Relaxed structures: CoAg

Superlattices of CoAg and CoPd were built with (0001) interfaces. Each has n planes of Ag and then n of Pd, and n was varied. Each stands free: its atoms and lattice relaxed, so the two kinds of layer share one in-plane lattice. The two pure crystals are given unstrained, in the same structure.

Co2AgPd (P-6m2), 2 + 2 superlattice, spin-polarized, relaxed in PBE (VASP):
{"group": "P-6m2", "cell": {"a": 2.706, "c": 17.628}, "sites": [["Ag", "2i", "2/3", "1/3", 0.3702], ["Co", "1a", 0, 0, 0], ["Co", "1b", 0, 0, 0.5], ["Co", "2g", 0, 0, 0.2398], ["Pd", "2i", "2/3", "1/3", 0.1204]]}

Co2AgPd (P-6m2), 3 + 3 superlattice, spin-polarized, relaxed in PBE (VASP):
{"group": "P-6m2", "cell": {"a": 2.705, "c": 26.447}, "sites": [["Ag", "1f", "2/3", "1/3", 0.5], ["Ag", "2i", "2/3", "1/3", 0.3269], ["Co", "2g", 0, 0, 0.0803], ["Co", "2g", 0, 0, 0.24], ["Co", "2g", 0, 0, 0.4133], ["Pd", "1e", "2/3", "1/3", 0], ["Pd", "2i", "2/3", "1/3", 0.1604]]}

Co2AgPd (P-6m2), 4 + 4 superlattice, spin-polarized, relaxed in PBE (VASP):
{"group": "P-6m2", "cell": {"a": 2.705, "c": 35.294}, "sites": [["Ag", "2i", "2/3", "1/3", 0.3051], ["Ag", "2i", "2/3", "1/3", 0.435], ["Co", "1a", 0, 0, 0], ["Co", "1b", 0, 0, 0.5], ["Co", "2g", 0, 0, 0.1202], ["Co", "2g", 0, 0, 0.24], ["Co", "2g", 0, 0, 0.37], ["Pd", "2i", "2/3", "1/3", 0.0601], ["Pd", "2i", "2/3", "1/3", 0.1803]]}
